Relaxed structures: Ga2NP

One point defect at a time was put into Ga2NP: N vacancy; P vacancy; Ga vacancy (next to 4 P). The perfect cell has 32 atoms. Its lattice was held, and the atoms relaxed.

A neutral N vacancy in Ga2NP (P-4m2), 32-atom cell, relaxed in r2SCAN (VASP):
{"group": "Imm2", "cell": {"a": 7.111, "b": 7.111, "c": 19.466}, "sites": [["Ga", "4c", 0.2441, 0, 0.2464], ["Ga", "4c", 0.2479, 0.5, 0.2506], ["Ga", "4c", 0.2487, 0, 0.5005], ["Ga", "4c", 0.2495, 0.5, 0.5], ["Ga", "4d", 0, 0.2451, 0.653], ["Ga", "4d", 0, 0.2478, 0.3517], ["Ga", "4d", 0, 0.252, 0.1463], ["Ga", "4d", 0, 0.2523, 0.8513], ["N", "2a", 0, 0, 0.1976], ["N", "2a", 0, 0, 0.7034], ["N", "2b", 0, 0.5, 0.2003], ["N", "8e", 0.2496, 0.2476, 0.2989], ["P", "2a", 0, 0, 0.4264], ["P", "2a", 0, 0, 0.9257], ["P", "2b", 0, 0.5, 0.4254], ["P", "2b", 0, 0.5, 0.9266], ["P", "8e", 0.2455, 0.2504, 0.5746]]}

A neutral N vacancy in Ga2NP (P-4m2), 32-atom cell, relaxed in PBEsol (VASP):
{"group": "Imm2", "cell": {"a": 7.09, "b": 7.09, "c": 19.439}, "sites": [["Ga", "4c", 0.2442, 0.5, 0.2461], ["Ga", "4c", 0.248, 0, 0.2505], ["Ga", "4c", 0.2482, 0.5, 0.5007], ["Ga", "4c", 0.2495, 0, 0.4999], ["Ga", "4d", 0, 0.2472, 0.851], ["Ga", "4d", 0, 0.2478, 0.1464], ["Ga", "4d", 0, 0.2525, 0.3512], ["Ga", "4d", 0, 0.2531, 0.654], ["N", "2a", 0, 0, 0.2004], ["N", "2b", 0, 0.5, 0.1973], ["N", "2b", 0, 0.5, 0.7036], ["N", "8e", 0.2498, 0.2528, 0.2986], ["P", "2a", 0, 0, 0.425], ["P", "2a", 0, 0, 0.927], ["P", "2b", 0, 0.5, 0.4264], ["P", "2b", 0, 0.5, 0.9254], ["P", "8e", 0.2445, 0.2492, 0.5749]]}

A neutral P vacancy in Ga2NP (P-4m2), 32-atom cell, relaxed in r2SCAN (VASP):
{"group": "Imm2", "cell": {"a": 7.111, "b": 7.111, "c": 19.466}, "sites": [["Ga", "4c", 0.2173, 0.5, 0.4979], ["Ga", "4c", 0.2484, 0, 0.4996], ["Ga", "4c", 0.2487, 0, 0.252], ["Ga", "4c", 0.2497, 0.5, 0.2491], ["Ga", "4d", 0, 0.2462, 0.1468], ["Ga", "4d", 0, 0.2463, 0.8529], ["Ga", "4d", 0, 0.249, 0.649], ["Ga", "4d", 0, 0.2755, 0.3519], ["N", "2a", 0, 0, 0.2013], ["N", "2a", 0, 0, 0.7008], ["N", "2b", 0, 0.5, 0.1987], ["N", "2b", 0, 0.5, 0.7023], ["N", "8e", 0.2489, 0.2459, 0.8004], ["P", "2a", 0, 0, 0.4239], ["P", "2a", 0, 0, 0.9297], ["P", "2b", 0, 0.5, 0.9259], ["P", "8e", 0.247, 0.2518, 0.5728]]}

A neutral P vacancy in Ga2NP (P-4m2), 32-atom cell, relaxed in PBEsol (VASP):
{"group": "Imm2", "cell": {"a": 7.09, "b": 7.09, "c": 19.439}, "sites": [["Ga", "4c", 0.2116, 0, 0.4964], ["Ga", "4c", 0.2489, 0.5, 0.2521], ["Ga", "4c", 0.2493, 0.5, 0.5001], ["Ga", "4c", 0.2494, 0, 0.2491], ["Ga", "4d", 0, 0.2269, 0.352], ["Ga", "4d", 0, 0.2512, 0.6492], ["Ga", "4d", 0, 0.2546, 0.8528], ["Ga", "4d", 0, 0.2546, 0.1469], ["N", "2a", 0, 0, 0.1984], ["N", "2a", 0, 0, 0.7025], ["N", "2b", 0, 0.5, 0.2015], ["N", "2b", 0, 0.5, 0.7009], ["N", "8e", 0.2493, 0.2543, 0.8006], ["P", "2a", 0, 0, 0.9258], ["P", "2b", 0, 0.5, 0.4245], ["P", "2b", 0, 0.5, 0.9303], ["P", "8e", 0.2468, 0.2465, 0.5726]]}

A neutral Ga vacancy (next to 4 P) in Ga2NP (P-4m2), 32-atom cell, relaxed in r2SCAN (VASP):
{"group": "I-4m2", "cell": {"a": 7.111, "c": 19.466}, "sites": [["Ga", "2b", 0, 0, 0.5], ["Ga", "2c", 0, 0.5, 0.25], ["Ga", "2d", 0, 0.5, 0.75], ["Ga", "4e", 0, 0, 0.2518], ["Ga", "4f", 0, 0.5, 0.5082], ["Ga", "16j", 0.2399, 0.248, 0.8517], ["N", "8i", 0, 0.2492, 0.2019], ["N", "8i", 0, 0.2517, 0.6994], ["P", "8i", 0, 0.2108, 0.9322], ["P", "8i", 0, 0.2557, 0.4269]]}

A neutral Ga vacancy (next to 4 P) in Ga2NP (P-4m2), 32-atom cell, relaxed in PBEsol (VASP):
{"group": "I-4m2", "cell": {"a": 7.09, "c": 19.439}, "sites": [["Ga", "2b", 0, 0, 0.5], ["Ga", "2c", 0, 0.5, 0.25], ["Ga", "2d", 0, 0.5, 0.75], ["Ga", "4e", 0, 0, 0.2527], ["Ga", "4f", 0, 0.5, 0.5093], ["Ga", "16j", 0.238, 0.247, 0.8522], ["N", "8i", 0, 0.2484, 0.2021], ["N", "8i", 0, 0.253, 0.6986], ["P", "8i", 0, 0.2028, 0.9344], ["P", "8i", 0, 0.2573, 0.427]]}
